Relaxed structures: GaSBr

The amount of As in a sheet of GaSBr was varied, by putting it in place of one S atom in cells of 36, 24 and 12 atoms. In each cell the atoms and the in-plane lattice relaxed.

A sheet of GaSBr, relaxed in PBEsol (GPAW):
6
Lattice="3.5283 0 0 0 4.9933 0 0 0 18.5393" pbc="T T F"
Br 0 0 6.478
Ga 1.764 0 8.316
S 1.764 2.497 8.585
S 0 0 9.955
Ga 0 2.497 10.223
Br 1.764 2.497 12.061

As substituting for S in a sheet of GaSBr, 8.33% As, relaxed in PBEsol (GPAW):
36
Lattice="10.5387 0 0 0 9.9648 0 0 0 18.5393" pbc="T T F"
Br 3.556 5.122 6.42
Br 10.495 5.122 6.42
Br 3.556 9.825 6.42
Br 10.495 9.825 6.42
Br 7.026 0.011 6.47
Br 7.026 4.971 6.47
Ga 1.756 5.015 8.238
Ga 1.756 9.932 8.238
Ga 5.259 4.989 8.295
Ga 8.793 4.989 8.295
Ga 5.259 9.958 8.295
Ga 8.793 9.958 8.295
As 1.756 2.491 8.471
S 5.22 2.491 8.559
S 8.832 2.491 8.559
S 1.756 7.474 8.589
S 5.301 7.474 8.619
S 8.751 7.474 8.619
S 7.026 0.032 9.944
S 7.026 4.95 9.944
S 0.002 4.999 9.956
S 3.511 4.999 9.956
S 0.002 9.948 9.956
S 3.511 9.948 9.956
Ga 7.026 2.491 10.186
Ga 0.002 7.474 10.244
Ga 3.511 7.474 10.244
Ga 0.039 2.491 10.341
Ga 3.474 2.491 10.341
Ga 7.026 7.474 10.283
Br 5.279 2.491 12.069
Br 8.773 2.491 12.069
Br 1.756 7.474 12.087
Br 5.277 7.474 12.104
Br 8.774 7.474 12.104
Br 1.756 2.491 12.232

As substituting for S in a sheet of GaSBr, 12.5% As, spin-polarized, relaxed in PBEsol (GPAW):
24
Lattice="7.0453 4.9614 0 -7.0453 4.9614 0 0 0 18.5393" pbc="T T F"
Br -3.484 4.843 6.41
Br -0.039 5.08 6.41
Br 3.562 5.08 6.41
Br -0.039 9.804 6.41
Ga -5.284 4.931 8.217
Ga 1.761 4.992 8.217
Ga -1.761 4.961 8.274
Ga 5.284 4.961 8.274
As 1.761 2.481 8.548
S 1.761 7.442 8.547
S -1.67 2.481 8.616
S -1.852 7.442 8.616
S -3.519 4.924 9.936
S -0.003 4.999 9.936
S 3.526 4.999 9.936
S -0.003 9.885 9.936
Ga 0.007 7.442 10.216
Ga 3.515 7.442 10.216
Ga 0.027 2.481 10.392
Ga 3.496 2.481 10.392
Br -1.763 2.481 12.113
Br -1.759 7.442 12.113
Br 1.761 7.442 12.063
Br 1.761 2.481 12.273

As substituting for S in a sheet of GaSBr, 25% As, spin-polarized, relaxed in PBEsol (GPAW):
12
Lattice="-3.511 4.94 0 -3.511 -4.94 0 0 0 18.5393" pbc="T T F"
Br -3.511 0 6.34
Br 0 0 6.34
Ga -5.266 -0.052 8.191
Ga -1.755 0.052 8.191
As -1.755 -2.47 8.538
S -1.755 2.47 8.608
S -3.511 0 9.927
S 0 0 9.927
Ga -3.469 -2.47 10.377
Ga -3.553 2.47 10.377
Br -1.755 2.47 12.128
Br -1.755 -2.47 12.292
